Relaxed structures: PbMg3S4

Hydrostatic pressure was applied to PbMg3S4. The atoms and the lattice relaxed at each pressure.

PbMg3S4 (R3m), at 1.5 GPa, relaxed in PBEsol (VASP):
{"group": "R3m", "cell": {"a": 4.003, "c": 42.043}, "sites": [["Mg", "3a", 0, 0, 0.2499], ["Mg", "3a", 0, 0, 0.5077], ["Mg", "3a", 0, 0, 0.9923], ["Pb", "3a", 0, 0, 0.7481], ["S", "3a", 0, 0, 0.1915], ["S", "3a", 0, 0, 0.4493], ["S", "3a", 0, 0, 0.6773], ["S", "3a", 0, 0, 0.9339]]}

PbMg3S4 (R3m), at 3 GPa, relaxed in PBEsol (VASP):
{"group": "R3m", "cell": {"a": 3.964, "c": 41.792}, "sites": [["Mg", "3a", 0, 0, 0.0078], ["Mg", "3a", 0, 0, 0.4924], ["Mg", "3a", 0, 0, 0.7501], ["Pb", "3a", 0, 0, 0.2522], ["S", "3a", 0, 0, 0.066], ["S", "3a", 0, 0, 0.3226], ["S", "3a", 0, 0, 0.5506], ["S", "3a", 0, 0, 0.8084]]}

PbMg3S4 (R3m), at 4.5 GPa, relaxed in PBEsol (VASP):
{"group": "R3m", "cell": {"a": 3.928, "c": 41.585}, "sites": [["Mg", "3a", 0, 0, 0.0078], ["Mg", "3a", 0, 0, 0.4924], ["Mg", "3a", 0, 0, 0.7502], ["Pb", "3a", 0, 0, 0.2525], ["S", "3a", 0, 0, 0.0659], ["S", "3a", 0, 0, 0.3224], ["S", "3a", 0, 0, 0.5504], ["S", "3a", 0, 0, 0.8083]]}

PbMg3S4 (R3m), at 6 GPa, relaxed in PBEsol (VASP):
{"group": "R3m", "cell": {"a": 3.894, "c": 41.421}, "sites": [["Mg", "3a", 0, 0, 0.0079], ["Mg", "3a", 0, 0, 0.4925], ["Mg", "3a", 0, 0, 0.7503], ["Pb", "3a", 0, 0, 0.2527], ["S", "3a", 0, 0, 0.0657], ["S", "3a", 0, 0, 0.3223], ["S", "3a", 0, 0, 0.5503], ["S", "3a", 0, 0, 0.8082]]}
